Relaxed structures: Mg2GeO4

In Mg2GeO4, a fraction x of the Ge atoms was replaced by Sn. Every composition used one cell of 14 atoms with 2 of these sites, and the atoms and the lattice relaxed.

Mg2GeO4 (Fd-3m), relaxed in HSE06 (VASP):
{"group": "Fd-3m", "origin": 2, "cell": {"a": 8.241}, "sites": [["Ge", "8b", 0.125, 0.125, 0.625], ["Mg", "16c", 0, 0, 0], ["O", "32e", 0.0005, 0.0005, 0.7495]]}

Mg2GeO4 (Fd-3m), relaxed in TM (VASP):
{"group": "Fd-3m", "origin": 2, "cell": {"a": 8.262}, "sites": [["Ge", "8b", 0.125, 0.125, 0.625], ["Mg", "16c", 0, 0, 0], ["O", "32e", 0.0004, 0.0004, 0.2496]]}

Mg2GeO4 (Fd-3m), relaxed in r2SCAN+D3(BJ) (VASP):
{"group": "Fd-3m", "origin": 2, "cell": {"a": 8.21}, "sites": [["Ge", "8b", 0.125, 0.125, 0.625], ["Mg", "16c", 0, 0, 0], ["O", "32e", 0.0002, 0.0002, 0.2498]]}

Mg2GeO4 (Fd-3m), relaxed in SCAN0 (VASP):
{"group": "Fd-3m", "origin": 2, "cell": {"a": 8.179}, "sites": [["Ge", "8b", 0.125, 0.125, 0.625], ["Mg", "16c", 0, 0, 0], ["O", "32e", 0.0003, 0.0003, 0.7497]]}

Mg4SnGeO8 (F-43m), relaxed in HSE06 (VASP):
{"group": "F-43m", "cell": {"a": 8.416}, "sites": [["Ge", "4d", 0.25, 0.25, 0.75], ["Mg", "16e", 0.1261, 0.1261, 0.3739], ["O", "16e", 0.1268, 0.1268, 0.6268], ["O", "16e", 0.1332, 0.1332, 0.1332], ["Sn", "4a", 0, 0, 0]]}

Mg4SnGeO8 (F-43m), relaxed in PBEsol (VASP):
{"group": "F-43m", "cell": {"a": 8.433}, "sites": [["Ge", "4d", 0.25, 0.25, 0.75], ["Mg", "16e", 0.1259, 0.1259, 0.3741], ["O", "16e", 0.1261, 0.1261, 0.6261], ["O", "16e", 0.1338, 0.1338, 0.1338], ["Sn", "4a", 0, 0, 0]]}

Mg4SnGeO8 (F-43m), relaxed in TM (VASP):
{"group": "F-43m", "cell": {"a": 8.429}, "sites": [["Ge", "4d", 0.25, 0.25, 0.75], ["Mg", "16e", 0.1258, 0.1258, 0.3742], ["O", "16e", 0.1257, 0.1257, 0.6257], ["O", "16e", 0.1342, 0.1342, 0.1342], ["Sn", "4a", 0, 0, 0]]}

Mg4SnGeO8 (F-43m), relaxed in r2SCAN+D3(BJ) (VASP):
{"group": "F-43m", "cell": {"a": 8.386}, "sites": [["Ge", "4d", 0.25, 0.25, 0.75], ["Mg", "16e", 0.1259, 0.1259, 0.3741], ["O", "16e", 0.126, 0.126, 0.626], ["O", "16e", 0.1339, 0.1339, 0.1339], ["Sn", "4a", 0, 0, 0]]}

Mg4SnGeO8 (F-43m), relaxed in SCAN0 (VASP):
{"group": "F-43m", "cell": {"a": 8.353}, "sites": [["Ge", "4d", 0.25, 0.25, 0.75], ["Mg", "16e", 0.1261, 0.1261, 0.3739], ["O", "16e", 0.1266, 0.1266, 0.6266], ["O", "16e", 0.1334, 0.1334, 0.1334], ["Sn", "4a", 0, 0, 0]]}

Mg2SnO4 (Fd-3m), relaxed in HSE06 (VASP):
{"group": "Fd-3m", "origin": 2, "cell": {"a": 8.565}, "sites": [["Mg", "16c", 0, 0, 0], ["O", "32e", 0.0073, 0.0073, 0.2427], ["Sn", "8b", 0.125, 0.125, 0.625]]}
